Orthorhombic TiNiTaCo6Al3 from first principles

TiNiTaCo6Al3 was modelled from Ti2TaCo6Al3 (Pmm2; itself made from TiCo3 by substitution) by replacing 50% of the Ti by Ni in an ordered pattern.

PBEsol: plane-wave DFT (our DFT code), gave the structure
MACE-MPA-0: machine-learned potential, relaxed for itself

Computing times, on virtual CPUs of a shared Intel Xeon (Granite Rapids) server
Method | k-points | One run
PBEsol (our DFT code) | 8×9×3 | 92 s on 12 CPUs
MACE-MPA-0 | n/a | under 1 s on 1 CPU
One run is the wall time to compute the 12-atom cell from scratch, at fixed geometry with those k-points, plus any analysis of its bands, orbitals and charges, which differs between methods.

A machine-learned potential finds that this structure, once disturbed, distorts and gains at least 11 meV per atom. The density of states is a broadened average over interpolated bands, and can be 20% or more from the value at the Fermi level itself. Bulk TiNiTaCo6Al3 was computed with parallel spins. At its relaxed geometry under PBEsol, one antiparallel start ends within 15 meV per magnetic atom, so the true order is left open.

Formation energy (eV/atom): PBEsol gives −0.332, MACE-MPA-0 gives −0.338
Spin moment per atom (μB): PBEsol gives 0.28
Volume per atom (Å³): PBEsol gives 12.03, MACE-MPA-0 gives 12.37
Density of states within 0.4 eV of E_F (states/eV per atom): PBEsol gives 0.91

It has no band gap in PBEsol, and the states at the Fermi level are mainly Co d. Local-orbital PBE in the program CP2K has no result, as it didn't converge within the allowed steps. r2SCAN in our DFT code has no result, as its electronic state failed the program's own checks.

At 0 K, MACE-MPA-0 finds it unstable against strain.

data_TiNiTaCo6Al3
_symmetry_space_group_name_H-M 'Pmm2'
_symmetry_Int_Tables_number 25
_cell_length_a 3.099
_cell_length_b 3.873
_cell_length_c 12.025
_cell_angle_alpha 90
_cell_angle_beta 90
_cell_angle_gamma 90
loop_
_atom_site_label
_atom_site_fract_x
_atom_site_fract_y
_atom_site_fract_z
Al1 0 0.5 0.8287
Al2 0.5 0.5 0.648
Al3 0 0.5 0.1739
Ni1 0 0 0.6658
Ti1 0 0 0.3426
Co1 0.5 0.5 0.0035
Co2 0.5 0 0.8393
Co3 0 0.5 0.4951
Co4 0.5 0 0.5
Co5 0.5 0.5 0.3343
Co6 0.5 0 0.1688
Ta1 0 0 0